Relaxed structures: Nb2WCN2

Shear strain was applied to Nb2WCN2 between [010] and [001]. The strain is the decrease of the right angle between them, in hundredths of a radian. Indices refer to the conventional cell of the ordered crystal (Amm2). Only the atoms relaxed in the strained cells.

Nb2WCN2 (Amm2), relaxed in r2SCAN (our DFT code):
{"group": "Amm2", "cell": {"a": 2.865, "b": 2.955, "c": 15.293}, "sites": [["C", "2a", 0, 0, 0.4455], ["N", "2a", 0, 0, 0.1158], ["N", "2a", 0, 0, 0.7734], ["Nb", "2b", 0.5, 0, 0.5564], ["Nb", "2b", 0.5, 0, 0.8882], ["W", "2b", 0.5, 0, 0.2207]]}

Nb2WCN2 (Amm2), relaxed in SOGGA (VASP):
{"group": "Amm2", "cell": {"a": 2.844, "b": 2.928, "c": 15.172}, "sites": [["C", "2a", 0, 0, 0.4456], ["N", "2a", 0, 0, 0.115], ["N", "2a", 0, 0, 0.7739], ["Nb", "2b", 0.5, 0, 0.5567], ["Nb", "2b", 0.5, 0, 0.8881], ["W", "2b", 0.5, 0, 0.2207]]}

Nb2WCN2 (Amm2), relaxed in r2SCAN+SOC (our DFT code):
{"group": "Amm2", "cell": {"a": 2.865, "b": 2.954, "c": 15.295}, "sites": [["C", "2a", 0, 0, 0.4456], ["N", "2a", 0, 0, 0.1158], ["N", "2a", 0, 0, 0.7734], ["Nb", "2b", 0.5, 0, 0.5564], ["Nb", "2b", 0.5, 0, 0.8882], ["W", "2b", 0.5, 0, 0.2207]]}

Nb2WCN2 (Amm2), relaxed in HSE06 (our DFT code):
{"group": "Amm2", "cell": {"a": 2.85, "b": 2.941, "c": 15.179}, "sites": [["C", "2a", 0, 0, 0.4454], ["N", "2a", 0, 0, 0.1155], ["N", "2a", 0, 0, 0.7736], ["Nb", "2b", 0.5, 0, 0.5563], ["Nb", "2b", 0.5, 0, 0.8884], ["W", "2b", 0.5, 0, 0.2208]]}

Nb2WCN2 (Amm2), relaxed in HSE12+SOC (our DFT code):
{"group": "Amm2", "cell": {"a": 2.847, "b": 2.937, "c": 15.157}, "sites": [["C", "2a", 0, 0, 0.4453], ["N", "2a", 0, 0, 0.1156], ["N", "2a", 0, 0, 0.7736], ["Nb", "2b", 0.5, 0, 0.5562], ["Nb", "2b", 0.5, 0, 0.8884], ["W", "2b", 0.5, 0, 0.2209]]}

Nb2WCN2 (Amm2), relaxed in optB88-vdW (CP2K):
{"group": "Amm2", "cell": {"a": 2.875, "b": 2.962, "c": 15.348}, "sites": [["C", "2a", 0, 0, 0.4456], ["N", "2a", 0, 0, 0.1158], ["N", "2a", 0, 0, 0.7733], ["Nb", "2b", 0.5, 0, 0.5565], ["Nb", "2b", 0.5, 0, 0.8882], ["W", "2b", 0.5, 0, 0.2206]]}

Nb2WCN2 (Amm2), +1.5% shear strain between [010] and [001], relaxed in r2SCAN (our DFT code):
{"group": "Pm", "cell": {"a": 2.955, "b": 2.865, "c": 7.766, "beta": 100.11}, "sites": [["C", "1a", 0.4452, 0, 0.8911], ["N", "1a", 0.1156, 0, 0.2315], ["N", "1a", 0.7722, 0, 0.5468], ["Nb", "1b", 0.5576, 0.5, 0.1129], ["Nb", "1b", 0.8894, 0.5, 0.7763], ["W", "1b", 0.2198, 0.5, 0.4413]]}

Nb2WCN2 (Amm2), +1.5% shear strain between [010] and [001], relaxed in PBEsol (our DFT code):
{"group": "Pm", "cell": {"a": 2.935, "b": 2.848, "c": 7.726, "beta": 100.09}, "sites": [["C", "1a", 0.445, 0, 0.8912], ["N", "1a", 0.1153, 0, 0.2307], ["N", "1a", 0.7722, 0, 0.5473], ["Nb", "1b", 0.5582, 0.5, 0.1133], ["Nb", "1b", 0.8893, 0.5, 0.776], ["W", "1b", 0.22, 0.5, 0.4413]]}

Nb2WCN2 (Amm2), +1.5% shear strain between [010] and [001], relaxed in SOGGA (VASP):
{"group": "Pm", "cell": {"a": 2.928, "b": 2.844, "c": 7.705, "beta": 100.09}, "sites": [["C", "1a", 0.4449, 0, 0.8912], ["N", "1a", 0.1149, 0, 0.2301], ["N", "1a", 0.7724, 0, 0.5479], ["Nb", "1b", 0.5582, 0.5, 0.1133], ["Nb", "1b", 0.8894, 0.5, 0.7761], ["W", "1b", 0.2202, 0.5, 0.4414]]}

Nb2WCN2 (Amm2), +1.5% shear strain between [010] and [001], relaxed in HSE06 (our DFT code):
{"group": "Pm", "cell": {"a": 2.942, "b": 2.85, "c": 7.71, "beta": 100.14}, "sites": [["C", "1a", 0.4451, 0, 0.8907], ["N", "1a", 0.1155, 0, 0.2311], ["N", "1a", 0.7726, 0, 0.5473], ["Nb", "1b", 0.5573, 0.5, 0.1126], ["Nb", "1b", 0.8895, 0.5, 0.7767], ["W", "1b", 0.2201, 0.5, 0.4416]]}

Nb2WCN2 (Amm2), +1.5% shear strain between [010] and [001], relaxed in HSE12+SOC (our DFT code):
{"group": "Pm", "cell": {"a": 2.938, "b": 2.847, "c": 7.698, "beta": 100.14}, "sites": [["C", "1a", 0.4452, 0, 0.8906], ["N", "1a", 0.1155, 0, 0.2311], ["N", "1a", 0.7727, 0, 0.5473], ["Nb", "1b", 0.557, 0.5, 0.1124], ["Nb", "1b", 0.8895, 0.5, 0.7768], ["W", "1b", 0.2201, 0.5, 0.4417]]}

Nb2WCN2 (Amm2), +1.5% shear strain between [010] and [001], relaxed in optB88-vdW (CP2K):
{"group": "Pm", "cell": {"a": 2.962, "b": 2.875, "c": 7.794, "beta": 100.09}, "sites": [["C", "1a", 0.4453, 0, 0.8913], ["N", "1a", 0.1158, 0, 0.2317], ["N", "1a", 0.7718, 0, 0.5466], ["Nb", "1b", 0.5578, 0.5, 0.1129], ["Nb", "1b", 0.8895, 0.5, 0.7763], ["W", "1b", 0.2197, 0.5, 0.4412]]}

Nb2WCN2 (Amm2), +3% shear strain between [010] and [001], relaxed in r2SCAN (our DFT code):
{"group": "Pm", "cell": {"a": 2.955, "b": 2.865, "c": 7.745, "beta": 99.27}, "sites": [["C", "1a", 0.4449, 0, 0.8912], ["N", "1a", 0.1155, 0, 0.2315], ["N", "1a", 0.7711, 0, 0.5469], ["Nb", "1b", 0.5588, 0.5, 0.1129], ["Nb", "1b", 0.8906, 0.5, 0.7763], ["W", "1b", 0.219, 0.5, 0.4413]]}

Nb2WCN2 (Amm2), +3% shear strain between [010] and [001], relaxed in PBEsol (our DFT code):
{"group": "Pm", "cell": {"a": 2.935, "b": 2.848, "c": 7.705, "beta": 99.26}, "sites": [["C", "1a", 0.4443, 0, 0.8913], ["N", "1a", 0.1152, 0, 0.2308], ["N", "1a", 0.7709, 0, 0.5474], ["Nb", "1b", 0.5597, 0.5, 0.1133], ["Nb", "1b", 0.8906, 0.5, 0.776], ["W", "1b", 0.2194, 0.5, 0.4412]]}

Nb2WCN2 (Amm2), +3% shear strain between [010] and [001], relaxed in SOGGA (VASP):
{"group": "Pm", "cell": {"a": 2.928, "b": 2.844, "c": 7.684, "beta": 99.26}, "sites": [["C", "1a", 0.4441, 0, 0.8913], ["N", "1a", 0.1148, 0, 0.2301], ["N", "1a", 0.771, 0, 0.5479], ["Nb", "1b", 0.5597, 0.5, 0.1133], ["Nb", "1b", 0.8906, 0.5, 0.7761], ["W", "1b", 0.2197, 0.5, 0.4414]]}

Nb2WCN2 (Amm2), +3% shear strain between [010] and [001], relaxed in HSE06 (our DFT code):
{"group": "Pm", "cell": {"a": 2.942, "b": 2.85, "c": 7.688, "beta": 99.31}, "sites": [["C", "1a", 0.4449, 0, 0.8908], ["N", "1a", 0.1154, 0, 0.2311], ["N", "1a", 0.7717, 0, 0.5473], ["Nb", "1b", 0.5582, 0.5, 0.1125], ["Nb", "1b", 0.8905, 0.5, 0.7766], ["W", "1b", 0.2193, 0.5, 0.4416]]}

Nb2WCN2 (Amm2), +3% shear strain between [010] and [001], relaxed in HSE12+SOC (our DFT code):
{"group": "Pm", "cell": {"a": 2.938, "b": 2.847, "c": 7.677, "beta": 99.31}, "sites": [["C", "1a", 0.4451, 0, 0.8907], ["N", "1a", 0.1154, 0, 0.2312], ["N", "1a", 0.7719, 0, 0.5473], ["Nb", "1b", 0.5578, 0.5, 0.1124], ["Nb", "1b", 0.8905, 0.5, 0.7767], ["W", "1b", 0.2193, 0.5, 0.4417]]}

Nb2WCN2 (Amm2), +3% shear strain between [010] and [001], relaxed in optB88-vdW (CP2K):
{"group": "Pm", "cell": {"a": 2.962, "b": 2.875, "c": 7.772, "beta": 99.26}, "sites": [["C", "1a", 0.4448, 0, 0.8913], ["N", "1a", 0.1157, 0, 0.2317], ["N", "1a", 0.7706, 0, 0.5467], ["Nb", "1b", 0.5592, 0.5, 0.1129], ["Nb", "1b", 0.8908, 0.5, 0.7763], ["W", "1b", 0.2188, 0.5, 0.4412]]}

Nb2WCN2 (Amm2), +4.5% shear strain between [010] and [001], relaxed in r2SCAN (our DFT code):
{"group": "Pm", "cell": {"a": 2.956, "b": 2.865, "c": 7.724, "beta": 98.44}, "sites": [["C", "1a", 0.4446, 0, 0.8913], ["N", "1a", 0.1155, 0, 0.2316], ["N", "1a", 0.77, 0, 0.5469], ["Nb", "1b", 0.5599, 0.5, 0.1128], ["Nb", "1b", 0.8917, 0.5, 0.7762], ["W", "1b", 0.2182, 0.5, 0.4412]]}

Nb2WCN2 (Amm2), +4.5% shear strain between [010] and [001], relaxed in PBEsol (our DFT code):
{"group": "Pm", "cell": {"a": 2.936, "b": 2.848, "c": 7.684, "beta": 98.42}, "sites": [["C", "1a", 0.4436, 0, 0.8914], ["N", "1a", 0.1152, 0, 0.2308], ["N", "1a", 0.7696, 0, 0.5474], ["Nb", "1b", 0.5612, 0.5, 0.1133], ["Nb", "1b", 0.8916, 0.5, 0.776], ["W", "1b", 0.2188, 0.5, 0.4411]]}

Nb2WCN2 (Amm2), +4.5% shear strain between [010] and [001], relaxed in SOGGA (VASP):
{"group": "Pm", "cell": {"a": 2.929, "b": 2.844, "c": 7.663, "beta": 98.43}, "sites": [["C", "1a", 0.4433, 0, 0.8914], ["N", "1a", 0.1148, 0, 0.2301], ["N", "1a", 0.7697, 0, 0.5479], ["Nb", "1b", 0.5613, 0.5, 0.1132], ["Nb", "1b", 0.8917, 0.5, 0.776], ["W", "1b", 0.2192, 0.5, 0.4413]]}

Nb2WCN2 (Amm2), +4.5% shear strain between [010] and [001], relaxed in r2SCAN+SOC (our DFT code):
{"group": "Pm", "cell": {"a": 2.955, "b": 2.865, "c": 7.725, "beta": 98.44}, "sites": [["C", "1a", 0.4446, 0, 0.8913], ["N", "1a", 0.1155, 0, 0.2316], ["N", "1a", 0.7701, 0, 0.5469], ["Nb", "1b", 0.5598, 0.5, 0.1128], ["Nb", "1b", 0.8917, 0.5, 0.7762], ["W", "1b", 0.2182, 0.5, 0.4412]]}

Nb2WCN2 (Amm2), +4.5% shear strain between [010] and [001], relaxed in HSE06 (our DFT code):
{"group": "Pm", "cell": {"a": 2.942, "b": 2.85, "c": 7.668, "beta": 98.47}, "sites": [["C", "1a", 0.4447, 0, 0.8909], ["N", "1a", 0.1154, 0, 0.2312], ["N", "1a", 0.7707, 0, 0.5474], ["Nb", "1b", 0.5592, 0.5, 0.1125], ["Nb", "1b", 0.8915, 0.5, 0.7765], ["W", "1b", 0.2186, 0.5, 0.4415]]}

Nb2WCN2 (Amm2), +4.5% shear strain between [010] and [001], relaxed in HSE12+SOC (our DFT code):
{"group": "Pm", "cell": {"a": 2.938, "b": 2.847, "c": 7.656, "beta": 98.47}, "sites": [["C", "1a", 0.4449, 0, 0.8908], ["N", "1a", 0.1154, 0, 0.2312], ["N", "1a", 0.771, 0, 0.5474], ["Nb", "1b", 0.5587, 0.5, 0.1123], ["Nb", "1b", 0.8914, 0.5, 0.7766], ["W", "1b", 0.2186, 0.5, 0.4416]]}

Nb2WCN2 (Amm2), +4.5% shear strain between [010] and [001], relaxed in optB88-vdW (CP2K):
{"group": "Pm", "cell": {"a": 2.963, "b": 2.875, "c": 7.752, "beta": 98.43}, "sites": [["C", "1a", 0.4444, 0, 0.8914], ["N", "1a", 0.1156, 0, 0.2317], ["N", "1a", 0.7695, 0, 0.5467], ["Nb", "1b", 0.5605, 0.5, 0.1128], ["Nb", "1b", 0.892, 0.5, 0.7763], ["W", "1b", 0.218, 0.5, 0.4411]]}
